Relaxed structures: Ba2IrPdIn4

Films of Ba2IrPdIn4 with (010) faces were cut to different thicknesses. Each has the bulk's composition, and bare surfaces. Indices refer to the conventional cell of the ordered crystal (Amm2). The in-plane lattice was held at the bulk's, and all atoms relaxed.

The (010) surface of Ba2IrPdIn4 (Amm2), 4.5 Å film, relaxed in r2SCAN:
16
Lattice="11.678 0 0 0 8.089 0 0 0 15.2534" pbc="T T F"
Ba 6.209 0 6.311
In 2.22 1.896 6.412
In 2.22 6.193 6.412
Ba 6.906 4.045 6.477
In 10.62 2.104 6.588
In 10.62 5.985 6.588
Pd 3.691 4.045 7.137
Ir 9.292 0 7.504
Ir 3.453 0 7.75
Pd 9.53 4.045 8.117
In 4.781 2.104 8.665
In 4.781 5.985 8.665
In 8.059 1.896 8.842
Ba 1.067 4.045 8.777
In 8.059 6.193 8.842
Ba 0.37 0 8.942

The (010) surface of Ba2IrPdIn4 (Amm2), 4.5 Å film, relaxed in PBEsol:
16
Lattice="11.2113 0 0 0 8.035 0 0 0 15.2534" pbc="T T F"
Ba 6.019 0 6.323
In 2.101 1.895 6.376
In 2.101 6.14 6.376
Ba 6.609 4.018 6.477
In 10.206 2.092 6.555
In 10.206 5.943 6.555
Pd 3.549 4.018 7.143
Ir 8.916 0 7.522
Ir 3.31 0 7.731
Pd 9.155 4.018 8.111
In 4.601 2.092 8.698
In 4.601 5.943 8.698
Ba 1.004 4.018 8.776
Ba 0.414 0 8.931
In 7.706 1.895 8.877
In 7.706 6.14 8.877

The (010) surface of Ba2IrPdIn4 (Amm2), 6.8 Å film, relaxed in r2SCAN:
24
Lattice="11.678 0 0 0 8.089 0 0 0 17.5068" pbc="T T F"
Ba 6.046 0 6.2
Ba 7.032 4.045 6.265
In 10.18 2.354 6.547
In 10.18 5.735 6.547
In 2.734 1.648 6.69
In 2.734 6.441 6.69
Ir 8.91 0 6.799
Pd 4.016 4.045 6.85
Ir 3.262 0 8.753
Ba 11.56 0 8.753
In 8.039 1.67 8.753
In 4.973 2.311 8.753
Ba 1.183 4.045 8.753
Pd 9.637 4.045 8.753
In 4.973 5.778 8.753
In 8.039 6.419 8.753
Ir 8.91 0 10.708
Pd 4.016 4.045 10.657
In 2.734 1.648 10.817
In 2.734 6.441 10.817
In 10.18 2.354 10.959
In 10.18 5.735 10.959
Ba 7.032 4.045 11.242
Ba 6.046 0 11.307

The (010) surface of Ba2IrPdIn4 (Amm2), 6.8 Å film, relaxed in PBEsol:
24
Lattice="11.2113 0 0 0 8.035 0 0 0 17.5068" pbc="T T F"
Ba 5.747 0 6.282
Ba 6.808 4.018 6.322
In 9.936 2.335 6.529
In 9.936 5.7 6.529
In 2.467 1.626 6.667
In 2.467 6.409 6.667
Ir 8.609 0 6.794
Pd 3.785 4.018 6.816
Ir 3.106 0 8.753
Ba 11.055 0 8.753
In 7.762 1.667 8.753
In 4.718 2.326 8.753
Ba 1.196 4.018 8.753
Pd 9.293 4.018 8.753
In 4.718 5.709 8.753
In 7.762 6.368 8.753
Ir 8.609 0 10.713
Pd 3.785 4.018 10.691
In 2.467 1.626 10.84
In 2.467 6.409 10.84
In 9.936 2.335 10.978
In 9.936 5.7 10.978
Ba 5.747 0 11.225
Ba 6.808 4.018 11.185

The (010) surface of Ba2IrPdIn4 (Amm2), 11.3 Å film, relaxed in r2SCAN:
40
Lattice="11.678 0 0 0 8.089 0 0 0 22.0136" pbc="T T F"
Ba 6.146 0 6.412
In 10.165 2.421 6.377
In 10.165 5.668 6.377
Ba 6.953 4.045 6.525
In 2.753 1.515 6.553
In 2.753 6.574 6.553
Pd 3.837 4.045 6.688
Ir 9.055 0 6.813
Ba 11.67 0 8.576
Ba 1.235 4.045 8.617
Pd 9.745 4.045 8.737
In 4.637 2.43 8.782
In 4.637 5.659 8.782
Ir 3.217 0 8.882
In 8.33 1.6 8.856
In 8.33 6.489 8.856
Ba 5.767 0 11.007
Ir 9.039 0 11.007
In 2.449 1.603 11.007
In 10.46 2.435 11.007
Pd 3.912 4.045 11.007
Ba 7.096 4.045 11.007
In 10.46 5.654 11.007
In 2.449 6.486 11.007
Ir 3.217 0 13.131
In 8.33 1.6 13.158
In 4.637 2.43 13.232
In 4.637 5.659 13.232
In 8.33 6.489 13.158
Pd 9.745 4.045 13.276
Ba 11.67 0 13.438
Ba 1.235 4.045 13.397
Ir 9.055 0 15.2
Pd 3.837 4.045 15.325
In 2.753 1.515 15.46
Ba 6.953 4.045 15.489
In 2.753 6.574 15.46
Ba 6.146 0 15.602
In 10.165 2.421 15.636
In 10.165 5.668 15.636

The (010) surface of Ba2IrPdIn4 (Amm2), 11.3 Å film, relaxed in PBEsol:
40
Lattice="11.2113 0 0 0 8.035 0 0 0 22.0136" pbc="T T F"
Ba 5.779 0 6.447
In 10.001 2.349 6.442
In 10.001 5.686 6.442
Ba 6.813 4.018 6.495
In 2.433 1.55 6.572
In 2.433 6.485 6.572
Pd 3.671 4.018 6.684
Ir 8.705 0 6.819
Ba 11.154 0 8.707
Ba 1.231 4.018 8.701
Pd 9.355 4.018 8.72
Ir 3.073 0 8.849
In 7.93 1.601 8.83
In 4.497 2.417 8.753
In 4.497 5.618 8.753
In 7.93 6.434 8.83
Ba 5.499 0 11.007
Ir 8.613 0 11.007
In 2.353 1.587 11.007
In 10.04 2.433 11.007
Pd 3.797 4.018 11.007
Ba 6.836 4.018 11.007
In 10.04 5.602 11.007
In 2.353 6.448 11.007
Ir 3.073 0 13.165
In 7.93 1.601 13.183
In 7.93 6.434 13.183
Ba 11.154 0 13.307
In 4.497 2.417 13.261
Ba 1.231 4.018 13.312
Pd 9.355 4.018 13.293
In 4.497 5.618 13.261
Ir 8.705 0 15.195
Pd 3.671 4.018 15.33
In 2.433 1.55 15.441
In 2.433 6.485 15.441
Ba 6.813 4.018 15.519
Ba 5.779 0 15.567
In 10.001 2.349 15.572
In 10.001 5.686 15.572
